SrLaCa2Au4Ga4 (C2/m)

This crystal was built from SrCaAu2Ga2 (P-3m1) by replacing 50% of the Sr by La in an ordered pattern.

VASP relaxed the cell in PBEsol, with PBE PAW potentials (Ca_sv, Ga_d, Sr_sv, La, Au), a 450 eV cutoff, Gaussian smearing of 0.1 eV. A copy was also relaxed with the machine-learned potential SevenNet-0.

Computing times, on virtual CPUs of a shared Intel Xeon server
Method | k-points | One run
PBEsol (VASP) | 8×8×8 | 4.5 min on 16 CPUs
SevenNet-0 | n/a | under 1 s on 1 CPU
One run is the wall time to compute the 12-atom cell from scratch, at fixed geometry with those k-points, plus any analysis of its bands, orbitals and charges, which differs between methods.

The density of states is a broadened average over interpolated bands, and can be 20% or more from the value at the Fermi level itself.

data_SrLaCa2Au4Ga4
_symmetry_space_group_name_H-M 'C2/m'
_symmetry_Int_Tables_number 12
_cell_length_a 16.734
_cell_length_b 4.542
_cell_length_c 7.886
_cell_angle_alpha 90
_cell_angle_beta 118.06
_cell_angle_gamma 90
loop_
_atom_site_label
_atom_site_fract_x
_atom_site_fract_y
_atom_site_fract_z
Ca1 0.2505 0 0.2474
Ga1 0.1415 0 0.4744
Ga2 0.3669 0 0.0326
La1 0 0 0
Sr1 0 0.5 0.5
Au1 0.6351 0 0.3003
Au2 0.138 0 0.8058

At 0 K, SevenNet-0 finds no imaginary vibration in a supercell of 24 atoms. Its PBEsol energy of mixing from SrCaAu2Ga2 and LaCaAu2Ga2 in the P-3m1 structure is +6 meV/atom.

Property | PBEsol | SevenNet-0
Formation energy (eV/atom) | −0.704 | −0.729
Volume per atom (Å³) | 22.04 | 23.50
Bulk modulus (GPa) | n/a | 55
Density of states within 0.4 eV of E_F (states/eV per atom) | 0.60 | n/a

It has no band gap in PBEsol.